Relaxed structures: Ti5In2Sb

One point defect at a time was put into Ti5In2Sb: Ti vacancy (next to 4 Sb and 8 Ti); Sb-on-In antisite; Sb vacancy. The perfect cell has 32 atoms. Its lattice was held, and the atoms relaxed.

Ti5In2Sb (I4/mmm), relaxed in PBEsol:
{"group": "I4/mmm", "cell": {"a": 4.141, "c": 16.612}, "sites": [["In", "4e", 0, 0, 0.2485], ["Sb", "2b", 0, 0, 0.5], ["Ti", "2a", 0, 0, 0], ["Ti", "8g", 0, 0.5, 0.1195]]}

A neutral Ti vacancy (next to 4 Sb and 8 Ti) in Ti5In2Sb (I4/mmm), 32-atom cell, relaxed in r2SCAN:
{"group": "C2/m", "cell": {"a": 11.797, "b": 11.797, "c": 8.918, "beta": 109.31}, "sites": [["In", "4i", 0.1225, 0, 0.493], ["In", "4i", 0.1256, 0.5, 0.4993], ["In", "8j", 0.1252, 0.2492, 0.501], ["Sb", "4g", 0, 0.2503, 0], ["Sb", "4i", 0.2497, 0.5, 0.0003], ["Ti", "2b", 0, 0.5, 0], ["Ti", "4e", 0.25, 0.25, 0], ["Ti", "8j", 0.0648, 0.3751, 0.7591], ["Ti", "8j", 0.0676, 0.1263, 0.764], ["Ti", "8j", 0.1852, 0.1264, 0.2349], ["Ti", "8j", 0.1856, 0.3752, 0.2416]]}

A neutral Ti vacancy (next to 4 Sb and 8 Ti) in Ti5In2Sb (I4/mmm), 32-atom cell, relaxed in PBEsol:
{"group": "C2/m", "cell": {"a": 11.711, "b": 11.711, "c": 8.807, "beta": 109.42}, "sites": [["In", "4i", 0.1227, 0, 0.4938], ["In", "4i", 0.1256, 0.5, 0.4991], ["In", "8j", 0.1253, 0.2492, 0.5015], ["Sb", "4g", 0, 0.2501, 0], ["Sb", "4i", 0.2499, 0.5, 0.0003], ["Ti", "2b", 0, 0.5, 0], ["Ti", "4e", 0.25, 0.25, 0], ["Ti", "8j", 0.0649, 0.3752, 0.7603], ["Ti", "8j", 0.0674, 0.1259, 0.765], ["Ti", "8j", 0.1846, 0.126, 0.2342], ["Ti", "8j", 0.1851, 0.3753, 0.2403]]}

A neutral Sb-on-In antisite in Ti5In2Sb (I4/mmm), 32-atom cell, relaxed in r2SCAN:
32
Lattice="-8.3416 0 0 0 8.3416 0 2.0854 2.0854 -8.4162" pbc="T T T"
Sb -0.003 4.174 -8.413
Sb -4.168 8.338 -8.413
Ti -4.159 2.084 -6.413
Ti -0.012 2.082 -6.411
Ti -6.258 4.183 -6.413
Ti -2.085 4.175 -6.389
Ti -4.167 6.257 -6.389
Ti -0.004 6.259 -6.386
Ti -6.26 8.329 -6.411
Ti -2.083 8.337 -6.386
In -6.256 2.086 -4.24
In -2.085 2.086 -4.23
In -4.217 4.124 -4.185
In 0.046 4.124 -4.181
In -6.256 6.256 -4.23
Sb -2.085 6.257 -4.239
In -4.217 8.388 -4.181
In 0.047 8.388 -4.178
Ti -4.163 2.088 -2.006
Ti -0.007 2.087 -2.002
Ti -6.254 4.178 -2.006
Ti -2.087 4.163 -2.029
Ti -4.178 6.254 -2.029
Ti 0.008 6.255 -2.025
Ti -6.255 8.335 -2.002
Ti -2.086 8.35 -2.025
Sb -6.253 2.089 0
Ti -4.166 4.176 -0.001
Ti -0.005 4.176 -0.002
Sb -2.088 6.253 -0.009
Ti -4.166 8.336 -0.002
Ti -0.005 8.337 0

A neutral Sb-on-In antisite in Ti5In2Sb (I4/mmm), 32-atom cell, relaxed in PBEsol:
32
Lattice="-8.2812 0 0 0 8.2812 0 2.0703 2.0703 -8.3058" pbc="T T T"
Sb -4.137 4.144 -8.304
Sb -0.003 4.144 -8.303
Sb -4.137 8.278 -8.303
Ti -4.129 2.068 -6.334
Ti -0.012 2.067 -6.331
Ti -2.069 4.143 -6.31
Ti -6.213 4.152 -6.334
Ti -4.139 6.212 -6.31
Ti -0.002 6.214 -6.306
Ti -6.214 8.27 -6.331
Ti -2.067 8.279 -6.306
In -6.211 2.07 -4.185
In -2.07 2.07 -4.174
In -6.211 6.211 -4.174
Sb -2.07 6.211 -4.189
In -4.186 4.096 -4.13
In 0.045 4.096 -4.126
In -4.186 8.326 -4.126
In 0.045 8.326 -4.122
Ti -4.135 2.073 -1.974
Ti -0.005 2.072 -1.971
Ti -6.208 4.146 -1.974
Ti -2.073 4.137 -1.998
Ti -4.145 6.208 -1.998
Ti 0.005 6.21 -1.995
Ti -6.209 8.276 -1.971
Ti -2.071 8.286 -1.995
Ti -4.135 4.147 0.001
Ti -0.006 4.146 -0.002
Sb -2.074 6.208 -0.008
Ti -4.135 8.275 -0.002
Ti -0.006 8.275 -0.001

A neutral Sb vacancy in Ti5In2Sb (I4/mmm), 32-atom cell, relaxed in r2SCAN:
{"group": "C2/m", "cell": {"a": 11.797, "b": 11.797, "c": 8.918, "beta": 109.31}, "sites": [["In", "4i", 0.1248, 0, 0.4985], ["In", "4i", 0.1257, 0.5, 0.5034], ["In", "8j", 0.1243, 0.2503, 0.4971], ["Sb", "2b", 0, 0.5, 0], ["Sb", "4e", 0.25, 0.25, 0], ["Ti", "4g", 0, 0.2505, 0], ["Ti", "4i", 0.2496, 0.5, 0.0013], ["Ti", "8j", 0.0657, 0.3748, 0.7594], ["Ti", "8j", 0.0658, 0.1257, 0.7594], ["Ti", "8j", 0.185, 0.1251, 0.2377], ["Ti", "8j", 0.1862, 0.3745, 0.2421]]}

A neutral Sb vacancy in Ti5In2Sb (I4/mmm), 32-atom cell, relaxed in PBEsol:
{"group": "C2/m", "cell": {"a": 11.711, "b": 11.711, "c": 8.807, "beta": 109.42}, "sites": [["In", "4i", 0.1252, 0, 0.4999], ["In", "4i", 0.1253, 0.5, 0.5023], ["In", "8j", 0.1243, 0.2504, 0.4973], ["Sb", "2b", 0, 0.5, 0], ["Sb", "4e", 0.25, 0.25, 0], ["Ti", "4g", 0, 0.2409, 0], ["Ti", "4i", 0.2411, 0, 0.9992], ["Ti", "8j", 0.0657, 0.1252, 0.7611], ["Ti", "8j", 0.0669, 0.3744, 0.7625], ["Ti", "8j", 0.1843, 0.1246, 0.2369], ["Ti", "8j", 0.1856, 0.3742, 0.2388]]}
